Relaxed structures: Cd3S2Se

Films of Cd3S2Se with (010) faces were cut to different thicknesses. Each has the bulk's composition, and bare surfaces. Indices refer to the conventional cell of the ordered crystal (Imm2). On the cubic axes of the simpler crystal in which S and Se aren't told apart, (010) is of the type {110}. The in-plane lattice was held at the bulk's, and all atoms relaxed.

The (010) surface of Cd3S2Se (Imm2), 6.3 Å film, relaxed in r2SCAN (VASP):
6
Lattice="5.9633 0 0 0 4.2195 0 0 0 17.3189" pbc="T T F"
S 1.463 2.11 6.415
Cd 0.265 0 6.88
Se 4.302 0 8.659
Cd 2.679 2.11 8.659
Cd 0.265 0 10.439
S 1.463 2.11 10.903

The (010) surface of Cd3S2Se (Imm2), 6.3 Å film, relaxed in PBEsol (Quantum ESPRESSO):
6
Lattice="5.9145 0 0 0 4.1845 0 0 0 17.3189" pbc="T T F"
S 1.456 2.092 6.423
Cd 0.269 0 6.912
Se 4.256 0 8.659
Cd 2.645 2.092 8.659
Cd 0.269 0 10.406
S 1.456 2.092 10.896

The (010) surface of Cd3S2Se (Imm2), 12.6 Å film, relaxed in r2SCAN (VASP):
12
Lattice="5.9633 0 0 0 4.2195 0 0 0 23.5978" pbc="T T F"
S 1.494 2.11 6.35
Cd 0.344 0 6.938
Cd 2.804 2.11 8.502
Se 4.39 0 8.698
S 1.423 2.11 10.699
Cd 5.944 0 10.882
Cd 2.962 2.11 12.716
S 4.405 0 12.899
Se 1.408 2.11 14.9
Cd 5.786 0 15.096
Cd 3.325 2.11 16.66
S 4.475 0 17.248

The (010) surface of Cd3S2Se (Imm2), 12.6 Å film, relaxed in PBEsol (Quantum ESPRESSO):
12
Lattice="5.9145 0 0 0 4.1845 0 0 0 23.5978" pbc="T T F"
S 1.484 2.092 6.389
Cd 0.346 0 6.998
Cd 2.776 2.092 8.53
Se 4.349 0 8.733
S 1.411 2.092 10.708
Cd 5.898 0 10.893
Cd 2.94 2.092 12.704
S 4.368 0 12.89
Se 1.392 2.092 14.864
Cd 5.734 0 15.068
Cd 3.304 2.092 16.6
S 4.441 0 17.209

The (010) surface of Cd3S2Se (Imm2), 18.8 Å film, relaxed in r2SCAN (VASP):
18
Lattice="5.9633 0 0 0 4.2195 0 0 0 29.8767" pbc="T T F"
S 1.527 2.11 6.327
Cd 0.372 0 6.896
Cd 2.822 2.11 8.492
Se 4.412 0 8.648
S 1.452 2.11 10.692
Cd 0.005 0 10.817
Cd 2.967 2.11 12.742
S 4.412 0 12.822
Cd 5.831 0 14.938
Se 1.462 2.11 14.938
S 4.412 0 17.055
Cd 2.967 2.11 17.135
Cd 0.005 0 19.059
S 1.452 2.11 19.185
Se 4.412 0 21.229
Cd 2.822 2.11 21.385
Cd 0.372 0 22.981
S 1.527 2.11 23.55

The (010) surface of Cd3S2Se (Imm2), 18.8 Å film, relaxed in PBEsol (Quantum ESPRESSO):
18
Lattice="5.9145 0 0 0 4.1845 0 0 0 29.8767" pbc="T T F"
S 1.519 2.092 6.391
Cd 0.375 0 6.98
Cd 2.793 2.092 8.547
Se 4.371 0 8.708
S 1.439 2.092 10.729
Cd 0.007 0 10.856
S 4.375 0 12.841
Cd 2.945 2.092 12.759
Cd 5.783 0 14.938
Se 1.451 2.092 14.938
S 4.375 0 17.036
Cd 2.945 2.092 17.117
Cd 0.007 0 19.021
S 1.439 2.092 19.148
Se 4.371 0 21.169
Cd 2.793 2.092 21.33
Cd 0.375 0 22.897
S 1.519 2.092 23.486
